Computed properties of Pb3ZrHf2O9 (Pmm2)

Pb3ZrHf2O9 was derived from Pb3ZrTi2O9 (Pmm2; itself made from PbTiO3 by substitution) by replacing Ti by Hf.

Structure relaxed by r2SCAN in our DFT code. Also run on that structure: the hybrid HSEsol (VASP). Relaxed separately: PBEsol (our DFT code).

Computing times, on virtual CPUs of a shared Intel Xeon (Granite Rapids) server
Method | k-points | One run
r2SCAN (our DFT code) | 6×2×6 | 2.4 min on 2 CPUs
PBEsol (our DFT code) | 6×2×6 | 2.6 min on 1 CPU
r2SCAN+rVV10 (our DFT code) | 6×2×6 | 90 s on 1 CPU
HSEsol (VASP) | 4×1×3 | not given
One run is the wall time to compute the 15-atom cell from scratch, at fixed geometry with those k-points, plus any analysis of its bands, orbitals and charges, which differs between methods.

A machine-learned potential finds that this structure, once disturbed, distorts and gains at least 9 meV per atom. Spin-orbit coupling is left out of the properties listed below, though the crystal holds Pb.

data_Pb3ZrHf2O9
_symmetry_space_group_name_H-M 'Pmm2'
_symmetry_Int_Tables_number 25
_cell_length_a 4.124
_cell_length_b 12.376
_cell_length_c 4.233
_cell_angle_alpha 90
_cell_angle_beta 90
_cell_angle_gamma 90
loop_
_atom_site_label
_atom_site_fract_x
_atom_site_fract_y
_atom_site_fract_z
O1 0 0.1664 0.4902
O2 0.5 0.3321 0.4879
O3 0.5 0.1657 0.0254
O4 0.5 0 0.4893
O5 0 0.5 0.4844
O6 0.5 0.5 0.0259
Hf1 0.5 0.166 0.5578
Zr1 0.5 0.5 0.5599
Pb1 0 0.3324 0.1306
Pb2 0 0 0.1272

Property | r2SCAN | HSEsol | PBEsol
Band gap (eV) | 2.63 | 3.12 | 2.14
Formation energy (eV/atom) | −2.735 | n/a | −2.547
Volume per atom (Å³) | 14.40 | n/a | 14.23
Harmonic-mean electron mass (m_e) | 0.331 | n/a | n/a
Long-wavelength refractive index | 2.35 | n/a | 2.48

In r2SCAN the gap is indirect; the valence edge is mainly O p and Pb s; the conduction edge is mainly Pb p.

At 0 K, r2SCAN finds it unstable, with imaginary vibration at the zone centre (down to 62i cm⁻¹).